Crystal record: NiAu8In5 (Amm2)

This crystal was built from NiAg8In5 (Amm2; itself made from Ag by substitution) by replacing Ag by Au.

r2SCAN: meta-GGA DFT, gave the structure
PBEsol: plane-wave DFT, relaxed for itself
MACE-MPA-0: machine-learned potential, relaxed for itself

Computing times, on virtual CPUs of a shared Intel Xeon server
Method | k-points | One run
r2SCAN | 11×8×11 | 5 min on 8 CPUs
PBEsol | 11×8×11 | 4.5 min on 6 CPUs
r2SCAN+rVV10 | 11×8×11 | 3.3 min on 6 CPUs
MACE-MPA-0 | n/a | under 1 s on 1 CPU
PBEsol+DMFT (w2dynamics) | 10×8×10 | not given
One run is the wall time to compute the 14-atom cell from scratch, at fixed geometry with those k-points, plus any analysis of its bands, orbitals and charges, which differs between methods. DMFT's k-points and times are for primitive cells, which can have fewer atoms, and one run covers its bands and all the iterations of its loop.

A machine-learned potential finds that this structure, once disturbed, distorts and gains at least 16 meV per atom. The properties listed below are for a state with no moment on Ni. The density of states is a broadened average over interpolated bands, and can be 20% or more from the value at the Fermi level itself.

The crystal is orthorhombic, Amm2 (No. 38), with a = 4.430 Å, b = 3.297 Å, c = 36.094 Å. Its sites are Ni 2a (0, 0, 0.3800); Au 2a (0, 0, 0.9442), 2b (1/2, 0, 0.4715), 2a (0, 0, 0.8184), 2a (0, 0, 0.2438), 2b (1/2, 0, 0.7631), 2a (0, 0, 0.6713), 2b (1/2, 0, 0.6202), 2b (1/2, 0, 0.0470); In 2b (1/2, 0, 0.9004), 2b (1/2, 0, 0.3291), 2b (1/2, 0, 0.1931), 2a (0, 0, 0.1002), 2a (0, 0, 0.5178).

At 0 K, MACE-MPA-0 finds a vibration that is very soft or unstable.

Formation energy (eV/atom): r2SCAN gives −0.101, PBEsol gives −0.096, MACE-MPA-0 gives −0.086
Volume per atom (Å³): r2SCAN gives 18.83, PBEsol gives 18.23, MACE-MPA-0 gives 19.42
Density of states within 0.4 eV of E_F (states/eV per atom): r2SCAN gives 0.33, PBEsol gives 0.34

It has no band gap in r2SCAN. Dynamical mean-field theory (PBEsol+DMFT in w2dynamics; U = 8.5 eV and J = 0.93 eV on Ni d) describes the paramagnet at 600 K. Such results depend on U and J. The paramagnet is a Fermi liquid. It has a mass enhancement of 1.2 and no large unscreened d moment.